Relaxed structures: ZrNbN2

Superlattices of ZrNbN2 and HfNbN2 were built with (11-20) interfaces. Each has n planes of Zr and then n of Hf, and n was varied. Each stands free: its atoms and lattice relaxed, so the two kinds of layer share one in-plane lattice. The two pure crystals are given unstrained, in the same structure.

HfZrNb2N4 (Pmm2), 1 + 1 superlattice, relaxed in PBE (Quantum ESPRESSO):
{"group": "Pmm2", "cell": {"a": 3.061, "b": 5.562, "c": 5.3}, "sites": [["Hf", "1a", 0, 0, 0.6667], ["N", "2g", 0, 0.2595, 0.9972], ["N", "2h", 0.5, 0.258, 0.5029], ["Nb", "1b", 0, 0.5, 0.3331], ["Nb", "1d", 0.5, 0.5, 0.8335], ["Zr", "1c", 0.5, 0, 0.1666]]}

HfNbN2 (P-6m2), relaxed in PBE (Quantum ESPRESSO):
{"group": "P-6m2", "cell": {"a": 3.051, "c": 5.56}, "sites": [["Hf", "1a", 0, 0, 0], ["N", "2i", "2/3", "1/3", 0.257], ["Nb", "1d", "1/3", "2/3", 0.5]]}
